Relaxed structures: MgAg2Cd

In MgAg2Cd, every Cd atom was replaced by Al, Sc, In or La. Each began in the structure of MgAg2Cd, and the atoms and the lattice relaxed within its symmetry.

MgAg2Al (Fm-3m), relaxed in vdW-DF-C09 (SIESTA):
{"group": "Fm-3m", "cell": {"a": 6.466}, "sites": [["Ag", "8c", 0.25, 0.25, 0.25], ["Al", "4a", 0, 0, 0], ["Mg", "4b", 0, 0, 0.5]]}

MgAg2Sc (Fm-3m), relaxed in vdW-DF-C09 (SIESTA):
{"group": "Fm-3m", "cell": {"a": 6.658}, "sites": [["Ag", "8c", 0.25, 0.25, 0.25], ["Mg", "4b", 0, 0, 0.5], ["Sc", "4a", 0, 0, 0]]}

MgAg2La (Fm-3m), relaxed in PBE (VASP):
{"group": "Fm-3m", "cell": {"a": 7.265}, "sites": [["Ag", "8c", 0.25, 0.25, 0.25], ["La", "4a", 0, 0, 0], ["Mg", "4b", 0, 0, 0.5]]}

MgAg2La (Fm-3m), relaxed in LDA (GPAW):
{"group": "Fm-3m", "cell": {"a": 7.055}, "sites": [["Ag", "8c", 0.25, 0.25, 0.25], ["La", "4a", 0, 0, 0], ["Mg", "4b", 0, 0, 0.5]]}

MgAg2La (Fm-3m), relaxed in vdW-DF-C09 (SIESTA):
{"group": "Fm-3m", "cell": {"a": 7.137}, "sites": [["Ag", "8c", 0.25, 0.25, 0.25], ["La", "4a", 0, 0, 0], ["Mg", "4b", 0, 0, 0.5]]}

MgAg2In (Fm-3m), held on the lattice of MgAg2Cd, relaxed in PBE (VASP):
{"group": "Fm-3m", "cell": {"a": 6.717}, "sites": [["Ag", "8c", 0.25, 0.25, 0.25], ["In", "4a", 0, 0, 0], ["Mg", "4b", 0, 0, 0.5]]}

MgAg2In (Fm-3m), held on the lattice of MgAg2Cd, relaxed in LDA (GPAW):
{"group": "Fm-3m", "cell": {"a": 6.488}, "sites": [["Ag", "8c", 0.25, 0.25, 0.25], ["In", "4a", 0, 0, 0], ["Mg", "4b", 0, 0, 0.5]]}

MgAg2In (Fm-3m), held on the lattice of MgAg2Cd, relaxed in vdW-DF-C09 (SIESTA):
{"group": "Fm-3m", "cell": {"a": 6.607}, "sites": [["Ag", "8c", 0.25, 0.25, 0.25], ["In", "4a", 0, 0, 0], ["Mg", "4b", 0, 0, 0.5]]}
